Relaxed structures: Hf5Fe4Cu

Films of Hf5Fe4Cu were cut with (110) or (101) faces. Each has the bulk's composition, and bare surfaces. Indices refer to the conventional cell of the ordered crystal (P4/mmm). On the cubic axes of the simpler crystal in which Fe and Cu aren't told apart, (110) is of the type {110} and (101) is of the type {510}. The in-plane lattice was held at the bulk's, and all atoms relaxed.

Hf5Fe4Cu (P4/mmm), relaxed in r2SCAN:
{"group": "P4/mmm", "cell": {"a": 3.117, "c": 15.973}, "sites": [["Cu", "1d", 0.5, 0.5, 0.5], ["Fe", "2h", 0.5, 0.5, 0.0981], ["Fe", "2h", 0.5, 0.5, 0.2949], ["Hf", "1a", 0, 0, 0], ["Hf", "2g", 0, 0, 0.1962], ["Hf", "2g", 0, 0, 0.3934]]}

The (110) surface of Hf5Fe4Cu (P4/mmm), 8.7 Å film, spin-polarized, relaxed in r2SCAN:
40
Lattice="15.9747 0 0 0 4.4078 0 0 0 19.559" pbc="T T F"
Hf 0 2.204 6.423
Hf 3.173 2.204 6.408
Hf 6.24 2.204 6.365
Hf 9.735 2.204 6.365
Hf 12.802 2.204 6.408
Fe 1.571 0 6.495
Fe 14.403 0 6.495
Fe 4.742 0 6.582
Cu 7.987 0 6.602
Fe 11.233 0 6.582
Cu 7.987 2.204 8.418
Fe 1.576 2.204 8.624
Fe 4.786 2.204 8.616
Fe 11.189 2.204 8.616
Fe 14.398 2.204 8.624
Hf 0 0 8.686
Hf 3.153 0 8.67
Hf 6.286 0 8.658
Hf 9.689 0 8.658
Hf 12.822 0 8.67
Fe 1.576 0 10.935
Fe 4.786 0 10.943
Fe 11.189 0 10.943
Fe 14.398 0 10.935
Hf 0 2.204 10.873
Hf 3.153 2.204 10.889
Hf 6.286 2.204 10.9
Hf 9.689 2.204 10.9
Hf 12.822 2.204 10.889
Cu 7.987 0 11.141
Fe 4.742 2.204 12.977
Cu 7.987 2.204 12.957
Fe 11.233 2.204 12.977
Hf 0 0 13.136
Fe 1.571 2.204 13.064
Fe 14.403 2.204 13.064
Hf 3.173 0 13.151
Hf 6.24 0 13.194
Hf 9.735 0 13.194
Hf 12.802 0 13.151

The (110) surface of Hf5Fe4Cu (P4/mmm), 8.7 Å film, spin-polarized, relaxed in PBEsol:
40
Lattice="15.8659 0 0 0 4.3727 0 0 0 19.559" pbc="T T F"
Hf 0 2.186 6.475
Hf 3.091 2.186 6.458
Hf 6.115 2.186 6.459
Hf 9.751 2.186 6.459
Hf 12.775 2.186 6.458
Fe 1.536 0 6.668
Fe 4.685 0 6.709
Cu 7.933 0 6.691
Fe 11.181 0 6.709
Fe 14.33 0 6.668
Cu 7.933 2.186 8.435
Fe 4.696 2.186 8.644
Fe 11.17 2.186 8.644
Hf 0 0 8.687
Hf 3.103 0 8.681
Hf 6.203 0 8.68
Hf 9.662 0 8.68
Hf 12.763 0 8.681
Fe 1.563 2.186 8.651
Fe 14.303 2.186 8.651
Fe 1.563 0 10.908
Fe 4.696 0 10.915
Fe 11.17 0 10.915
Fe 14.303 0 10.908
Hf 0 2.186 10.872
Hf 3.103 2.186 10.878
Hf 6.203 2.186 10.879
Hf 9.662 2.186 10.879
Hf 12.763 2.186 10.878
Cu 7.933 0 11.124
Fe 1.536 2.186 12.891
Fe 4.685 2.186 12.85
Cu 7.933 2.186 12.868
Fe 11.181 2.186 12.85
Fe 14.33 2.186 12.891
Hf 0 0 13.084
Hf 3.091 0 13.101
Hf 6.115 0 13.1
Hf 9.751 0 13.1
Hf 12.775 0 13.101

The (101) surface of Hf5Fe4Cu (P4/mmm), 9.1 Å film, relaxed in r2SCAN:
30
Lattice="16.2759 0 0 0 3.1168 0 0 0 21.5093" pbc="T T F"
Hf 9.631 0 6.699
Fe 1.185 1.558 6.749
Hf 12.603 0 7.237
Fe 4.379 1.558 7.377
Hf 15.749 0 7.627
Cu 7.605 1.558 7.739
Hf 2.525 0 8.225
Fe 10.828 1.558 8.3
Hf 5.603 0 8.813
Fe 13.813 1.558 8.903
Fe 0.603 1.558 9.512
Hf 8.917 0 9.618
Fe 3.743 1.558 10.181
Hf 12.017 0 10.25
Hf 15.085 0 10.755
Cu 6.947 1.558 10.755
Hf 1.877 0 11.259
Fe 10.151 1.558 11.329
Hf 4.977 0 11.891
Fe 13.291 1.558 11.997
Fe 0.081 1.558 12.606
Hf 8.291 0 12.696
Fe 3.066 1.558 13.209
Hf 11.369 0 13.285
Cu 6.289 1.558 13.77
Hf 14.421 0 13.883
Fe 9.515 1.558 14.132
Hf 1.291 0 14.273
Hf 4.263 0 14.811
Fe 12.709 1.558 14.76

The (101) surface of Hf5Fe4Cu (P4/mmm), 9.1 Å film, relaxed in PBEsol:
30
Lattice="16.1644 0 0 0 3.0919 0 0 0 21.5093" pbc="T T F"
Hf 9.567 0 6.726
Fe 1.184 1.546 6.823
Hf 12.534 0 7.241
Fe 4.353 1.546 7.461
Hf 15.633 0 7.657
Cu 7.498 1.546 7.707
Hf 2.503 0 8.286
Fe 10.761 1.546 8.291
Hf 5.571 0 8.865
Fe 13.724 1.546 8.895
Fe 0.596 1.546 9.535
Hf 8.861 0 9.591
Hf 11.94 0 10.229
Fe 3.725 1.546 10.222
Hf 14.982 0 10.755
Cu 6.899 1.546 10.755
Hf 1.859 0 11.281
Fe 10.074 1.546 11.287
Hf 4.938 0 11.919
Fe 13.202 1.546 11.974
Hf 8.228 0 12.644
Fe 0.075 1.546 12.614
Hf 11.296 0 13.223
Fe 3.038 1.546 13.218
Cu 6.301 1.546 13.802
Hf 14.33 0 13.852
Fe 9.446 1.546 14.049
Hf 1.265 0 14.268
Fe 12.614 1.546 14.687
Hf 4.232 0 14.784
